Relaxed structures: MgZnMo2N4

In MgZnMo2N4, every Zn atom was replaced by Cd or Hg. Each began in the structure of MgZnMo2N4, and the atoms and the lattice relaxed within its symmetry.

MgCdMo2N4 (P-3m1), relaxed in PBEsol (Quantum ESPRESSO):
{"group": "P-3m1", "cell": {"a": 2.913, "c": 11.393}, "sites": [["Cd", "1b", 0, 0, 0.5], ["Mg", "1a", 0, 0, 0], ["Mo", "2c", 0, 0, 0.2372], ["N", "2d", "1/3", "2/3", 0.1235], ["N", "2d", "1/3", "2/3", 0.3461]]}

MgHgMo2N4 (P-3m1), unstable to distortion according to a learned potential, relaxed in PBEsol (Quantum ESPRESSO):
{"group": "P-3m1", "cell": {"a": 2.898, "c": 12.579}, "sites": [["Hg", "1b", 0, 0, 0.5], ["Mg", "1a", 0, 0, 0], ["Mo", "2c", 0, 0, 0.2181], ["N", "2d", "1/3", "2/3", 0.1122], ["N", "2d", "1/3", "2/3", 0.3071]]}

MgCdMo2N4 (P-3m1), held on the lattice of MgZnMo2N4, relaxed in r2SCAN (VASP):
{"group": "P-3m1", "cell": {"a": 2.902, "c": 10.832}, "sites": [["Cd", "1b", 0, 0, 0.5], ["Mg", "1a", 0, 0, 0], ["Mo", "2c", 0, 0, 0.2379], ["N", "2d", "1/3", "2/3", 0.12], ["N", "2d", "1/3", "2/3", 0.3518]]}

MgCdMo2N4 (P-3m1), held on the lattice of MgZnMo2N4, relaxed in PBEsol (Quantum ESPRESSO):
{"group": "P-3m1", "cell": {"a": 2.885, "c": 10.808}, "sites": [["Cd", "1b", 0, 0, 0.5], ["Mg", "1a", 0, 0, 0], ["Mo", "2c", 0, 0, 0.2385], ["N", "2d", "1/3", "2/3", 0.1212], ["N", "2d", "1/3", "2/3", 0.3516]]}
